Triclinic Zr5Sn3O16 from first principles

This crystal was derived from ZrO2 (Pbca) by replacing 37.5% of the Zr by Sn in an ordered pattern. The last r2SCAN run on this cell left a force of 0.07 eV/Å, so it isn't at rest in the electronic state that this run found.

How was it computed?
Structure relaxed by r2SCAN in our DFT code. Also run on that structure: the hybrid HSE06 (VASP).

Computing times, on virtual CPUs of a shared AMD EPYC server
Method | k-points | One run
r2SCAN (our DFT code) | 4×2×4 | 78 s on 1 CPU
r2SCAN (our DFT code, second run) | 4×2×4 | 71 s on 1 CPU
HSE06 (VASP) | 2×1×2 | not given
One run is the wall time to compute the 24-atom cell from scratch, at fixed geometry with those k-points, plus any analysis of its bands, orbitals and charges, which differs between methods.

Where are the atoms?
The crystal is triclinic (P1). Its primitive cell in POSCAR format:
Zr5Sn3O16
1.0
5.094 0.0131 0.0079
0.026 10.0582 -0.0208
0.0081 -0.0108 5.2357
O Zr Sn
16 5 3
Direct
0.9933 0.5175 0.2436
0.9944 0.4756 0.7616
0.4966 0.4787 0.7303
0.4947 0.525 0.2542
0.4989 0.9813 0.7646
0.4999 0.0263 0.2434
0.0041 0.0202 0.2651
0.0029 0.9739 0.7435
0.1323 0.2076 0.873
0.8742 0.7885 0.1246
0.371 0.7923 0.3682
0.6321 0.2114 0.6294
0.6316 0.2928 0.1299
0.3676 0.7122 0.8701
0.8673 0.7085 0.6222
0.1288 0.2865 0.3719
0.2443 0.6177 0.5288
0.2555 0.3834 0.0323
0.7407 0.6152 0.9656
0.7468 0.8833 0.4692
0.7574 0.1177 0.9712
0.763 0.3828 0.4683
0.2655 0.116 0.5352
0.2372 0.8855 0.0338

What is known of its stability?
At 0 K, r2SCAN finds no imaginary vibration at the zone centre. Its r2SCAN energy of mixing from ZrO2 and SnO2 in the Pbca structure is +13 meV/atom.

What does the calculation predict?
Band gap (eV): r2SCAN gives 3.34, HSE06 gives 4.38
Formation energy (eV/atom): r2SCAN gives −2.969
Volume per atom (Å³): r2SCAN gives 11.18
Mean static permittivity: r2SCAN gives 20.6

In r2SCAN the gap is direct; the valence edge is mainly O p.